Relaxed structures from a DFT study of interstitial Na in HfO2 (P21/c)

They can include metastable forms and reference structures, such as a clean host or a free molecule. Learned potentials proposed many of the starting structures, and made any amorphous part.

A periodic cell (Hf24NaO48, charge -1), relaxed in DD-RSH-CAM:
73
Lattice="5.9776 -5.1817 -5.2301 5.9776 5.1817 -5.2301 3.3847 0 10.4407" pbc="T T T"
O 8.465 0.861 -7.016
Hf 10.172 -0.218 -6.718
Hf 7.295 -2.79 -6.315
Hf 7.329 2.399 -6.293
O 9.031 -1.745 -6.011
O 10.812 1.251 -5.306
O 6.232 -1.242 -5.184
O 11.341 -1.244 -5.089
O 6.191 3.93 -5.07
O 8.073 1.746 -4.431
O 7.995 -3.37 -4.348
Hf 4.692 -2.406 -4.082
Hf 9.783 -2.3 -4.107
Hf 9.784 2.759 -4.127
Hf 6.901 0.236 -3.746
Hf 12.012 0.232 -3.689
Hf 6.772 -4.958 -3.603
O 8.71 -0.751 -3.455
O 5.357 1.326 -2.753
O 5.265 -3.956 -2.696
O 6.138 -1.331 -2.669
O 10.467 1.349 -2.703
O 10.917 -1.335 -2.473
O 5.758 3.824 -2.463
O 7.582 -4.319 -1.784
Hf 4.408 -0.432 -1.779
O 2.503 0.837 -1.789
O 7.644 0.901 -1.822
O 12.751 0.883 -1.804
Hf 9.332 -0.195 -1.515
Hf 14.451 -0.211 -1.514
Hf 6.349 -2.758 -1.119
Hf 6.441 2.352 -1.075
O 8.15 -1.683 -0.796
O 8.149 3.474 -0.763
O 2.986 -1.671 -0.727
O 4.926 1.256 -0.106
O 10.006 1.27 -0.111
O 5.36 -1.246 0.129
O 10.461 -1.247 0.113
Na 3.089 0.224 0.212
O 7.164 -3.453 0.801
O 7.219 1.706 0.802
O 12.308 1.715 0.809
Hf 8.873 -2.371 1.06
Hf 8.913 2.81 1.096
Hf 6.027 0.229 1.53
Hf 11.125 0.216 1.526
O 7.719 -0.874 1.826
O 12.826 -0.888 1.832
O 7.731 4.304 1.84
O 2.564 -0.906 1.879
O 9.547 -3.836 2.5
O 4.42 1.334 2.481
O 9.567 1.335 2.485
O 4.899 -1.314 2.743
O 10.03 -1.335 2.7
O 10.037 3.857 2.738
O 6.751 0.895 3.41
Hf 3.323 -0.21 3.727
Hf 8.474 -0.22 3.7
Hf 5.603 -2.78 4.162
Hf 5.579 2.383 4.151
O 7.293 -1.709 4.423
O 7.288 3.475 4.445
O 9.144 -3.933 5.126
O 4.011 1.269 5.114
O 9.129 1.274 5.089
O 4.484 -1.246 5.365
O 6.306 1.742 6.032
Hf 8.033 2.798 6.322
Hf 5.15 0.236 6.784
O 6.909 -0.808 6.907

A periodic cell (Hf24NaO48, net moment 1 μB), relaxed in HSE06:
73
Lattice="5.9776 -5.1817 -5.2301 5.9776 5.1817 -5.2301 3.3847 0 10.4407" pbc="T T T"
Hf 10.403 -0.345 -6.969
O 8.518 0.833 -7.019
Hf 7.341 -2.797 -6.303
Hf 7.31 2.376 -6.323
O 9.036 -1.722 -6.008
O 10.891 1.235 -5.362
O 6.245 3.934 -5.18
O 11.36 -1.257 -5.114
O 6.231 -1.246 -5.079
Na 9.04 0.188 -4.994
O 8.085 -3.455 -4.43
O 7.977 1.799 -4.335
Hf 9.799 -2.438 -4.122
Hf 12.018 0.212 -3.707
Hf 6.752 0.213 -3.585
O 8.529 -0.934 -3.344
O 5.351 -3.85 -2.757
O 10.394 1.312 -2.759
O 5.245 1.301 -2.689
O 6.037 3.81 -2.646
O 5.773 -1.345 -2.463
O 10.895 -1.337 -2.504
O 7.627 -4.319 -1.81
O 2.491 0.841 -1.788
O 7.583 0.84 -1.763
O 12.731 0.858 -1.813
Hf 4.201 -0.226 -1.489
Hf 9.327 -0.232 -1.504
Hf 14.478 -0.216 -1.549
Hf 6.453 -2.826 -1.074
Hf 6.412 2.392 -1.076
O 3.06 -1.755 -0.787
O 8.169 -1.732 -0.773
O 8.174 3.459 -0.811
O 4.864 1.243 -0.078
O 9.998 1.251 -0.112
O 5.372 -1.26 0.136
O 10.491 -1.26 0.119
O 7.205 -3.462 0.814
O 7.187 1.726 0.82
O 12.307 1.718 0.803
Hf 8.931 -2.384 1.095
Hf 3.81 -2.32 1.123
Hf 8.915 2.798 1.074
Hf 0.929 0.22 1.483
Hf 6.041 0.21 1.54
Hf 11.138 0.213 1.54
O 12.898 -0.869 1.717
O 7.753 -0.878 1.821
O 2.705 -0.79 1.783
O 7.752 4.316 1.795
O 9.57 -3.857 2.486
O 4.474 1.323 2.524
O 9.569 1.325 2.504
O 4.95 -1.352 2.744
O 10.065 -1.337 2.73
O 10.06 3.831 2.696
O 6.771 0.853 3.432
Hf 3.37 -0.214 3.717
Hf 8.487 -0.229 3.708
Hf 5.587 -2.821 4.144
Hf 5.596 2.377 4.142
O 7.31 -1.738 4.419
O 7.321 3.44 4.387
O 9.139 -3.918 5.09
O 9.129 1.243 5.123
O 4.024 1.254 5.115
O 4.511 -1.263 5.337
O 6.335 1.719 6.029
Hf 8.049 -2.386 6.304
Hf 8.084 2.773 6.266
Hf 5.159 0.206 6.744
O 6.878 -0.877 7.038

A periodic cell (Hf24NaO48, charge +1), relaxed in DD-RSH-CAM:
73
Lattice="5.9776 -5.1817 -5.2301 5.9776 5.1817 -5.2301 3.3847 0 10.4407" pbc="T T T"
O 8.52 0.872 -6.998
Hf 10.333 -0.24 -6.932
Hf 7.323 -2.773 -6.304
Hf 7.289 2.398 -6.289
O 9.056 -1.683 -6.018
O 10.866 1.253 -5.376
O 6.206 -1.232 -5.069
O 11.319 -1.243 -5.12
O 6.208 3.949 -5.126
Na 9.05 0.21 -4.912
O 8.073 -3.462 -4.44
O 7.947 1.798 -4.32
Hf 9.787 -2.434 -4.112
Hf 9.756 2.877 -4.083
Hf 12.013 0.219 -3.695
Hf 6.726 0.212 -3.573
O 8.496 -0.947 -3.326
O 5.334 -3.858 -2.763
O 10.379 1.312 -2.77
O 5.249 1.344 -2.671
O 10.869 -1.334 -2.502
O 5.84 3.814 -2.545
O 5.736 -1.332 -2.445
O 7.603 -4.298 -1.81
O 2.487 0.884 -1.791
O 7.579 0.855 -1.761
O 12.711 0.881 -1.815
Hf 4.173 -0.208 -1.474
Hf 9.315 -0.224 -1.498
Hf 14.448 -0.188 -1.529
Hf 6.447 -2.798 -1.056
Hf 6.45 2.377 -1.038
O 8.154 3.468 -0.78
O 3.018 -1.71 -0.74
O 8.143 -1.705 -0.746
O 4.875 1.261 -0.07
O 9.986 1.264 -0.103
O 10.461 -1.248 0.129
O 5.331 -1.251 0.16
O 7.183 -3.455 0.814
O 7.183 1.731 0.831
O 12.291 1.718 0.807
Hf 8.903 -2.37 1.11
Hf 8.907 2.812 1.107
Hf 0.927 0.234 1.497
Hf 11.111 0.221 1.545
Hf 6.026 0.214 1.558
O 12.851 -0.873 1.772
O 2.636 -0.816 1.839
O 7.733 4.323 1.822
O 7.725 -0.873 1.852
O 9.562 -3.837 2.502
O 4.452 1.325 2.53
O 9.573 1.341 2.523
O 10.036 -1.315 2.747
O 10.028 3.853 2.739
O 4.904 -1.336 2.765
O 6.752 0.877 3.431
Hf 3.344 -0.192 3.744
Hf 8.46 -0.21 3.722
Hf 5.565 -2.807 4.156
Hf 5.575 2.389 4.151
O 7.278 -1.714 4.45
O 7.294 3.467 4.415
O 9.142 -3.893 5.098
O 4.01 1.273 5.129
O 9.104 1.265 5.138
O 4.478 -1.25 5.364
O 6.316 1.723 6.025
Hf 8.014 -2.371 6.309
Hf 8.038 2.788 6.268
Hf 5.142 0.219 6.764
O 6.851 -0.869 7.069
